Hf8Si7Ge (P2/m)

Hf8Si7Ge was built from Ti8Si7Ge (Pm; itself made from TiSi by substitution) by replacing Ti by Hf.

How was it computed?
PBEsol: plane-wave DFT (VASP), gave the structure
PET-OMat-S: machine-learned potential, relaxed for itself

Computing times, on virtual CPUs of a shared server
Method | k-points | One run
PBEsol (VASP) | 4×8×4 | 2.5 min on 6 CPUs
PET-OMat-S | n/a | under 1 s on 1 CPU
One run is the wall time to compute the 16-atom cell from scratch, at fixed geometry with those k-points, plus any analysis of its bands, orbitals and charges, which differs between methods.

The cell's proportions changed by 29% as it relaxed. The density of states is a broadened average over interpolated bands, and can be 20% or more from the value at the Fermi level itself.

Where are the atoms?
The crystal is monoclinic (P2/m). Its primitive cell in fractional coordinates:
a, b, c = 8.235, 3.832, 9.57 Å; α, β, γ = 90°, 113.02°, 90°
Si 0.6504 0 0.9004
Si 0.356 0 0.0881
Si 0.1504 0.5 0.9004
Si 0.3559 0.5 0.5889
Si 0.1504 0 0.4004
Si 0.9448 0 0.7126
Si 0.9448 0.5 0.2118
Hf 0.3012 0 0.7666
Hf 0.5443 0.5 0.0271
Hf 0.2983 0.5 0.2658
Hf 0.9995 0 0.0341
Hf 0.7586 0 0.2708
Hf 0.0024 0.5 0.535
Hf 0.7565 0.5 0.7737
Hf 0.5421 0 0.5299
Ge 0.6504 0.5 0.4004

What does the calculation predict?
Method | Formation energy (eV/atom) | Volume per atom (Å³) | Bulk modulus (GPa) | Density of states within 0.4 eV of E_F (states/eV per atom)
PBEsol | −0.562 | 17.37 | n/a | 0.40
PET-OMat-S | −0.475 | 18.02 | 122 | n/a

It has no band gap in PBEsol, and the states at the Fermi level are mainly Hf d.

What is known of its stability?
At 0 K, PET-OMat-S finds a vibration that is very soft or unstable.